Computed properties of Zn3Al2Ge3N8 (Cmm2)

The starting structure is that of Ga3AlN4 (P-43m), with Ga replaced by equal parts of Zn and Ge in one ordered arrangement.

How was it computed?
We optimised the atoms and lattice with plane-wave PBEsol in Quantum ESPRESSO, keeping the symmetry. For comparison we relaxed it with the machine-learned potential PET-OMAD-S.

Computing times, on virtual CPUs of a shared server
Method | k-points | One run
PBEsol (Quantum ESPRESSO) | 7×7×4 | 2.2 min on 8 CPUs
PET-OMAD-S | n/a | under 1 s on 1 CPU
One run is the wall time to compute the 16-atom cell from scratch, at fixed geometry with those k-points, plus any analysis of its bands, orbitals and charges, which differs between methods.

The density of states is a broadened average over interpolated bands, and can be 20% or more from the value at the Fermi level itself.

Where are the atoms?
{"space_group": "Cmm2 (No. 35)", "abc_angstrom": [6.367, 6.371, 8.907], "angles": [90, 90, 90], "sites": [["N", "4d", 0.2532, 0, 0.6277], ["N", "4e", 0, 0.2363, 0.8602], ["N", "4d", 0.2372, 0, 0.116], ["N", "4e", 0, 0.2522, 0.3965], ["Al", "2a", 0, 0, 0.0074], ["Al", "2a", 0, 0, 0.4944], ["Zn", "2b", 0, 0.5, 0.0158], ["Zn", "4c", 0.25, 0.25, 0.2426], ["Ge", "4c", 0.25, 0.25, 0.7524], ["Ge", "2b", 0, 0.5, 0.4916]]}

What does the calculation predict?
Property | Method and value
Formation energy (eV/atom) | PBEsol gives −0.431, PET-OMAD-S gives −0.445
Volume per atom (Å³) | PBEsol gives 11.29, PET-OMAD-S gives 11.29
Bulk modulus (GPa) | PET-OMAD-S gives 169
Density of states within 0.4 eV of E_F (states/eV per atom) | PBEsol gives 0.03

It has no band gap in PBEsol.

What is known of its stability?
At 0 K, PET-OMAD-S finds no imaginary vibration in a supercell of 64 atoms.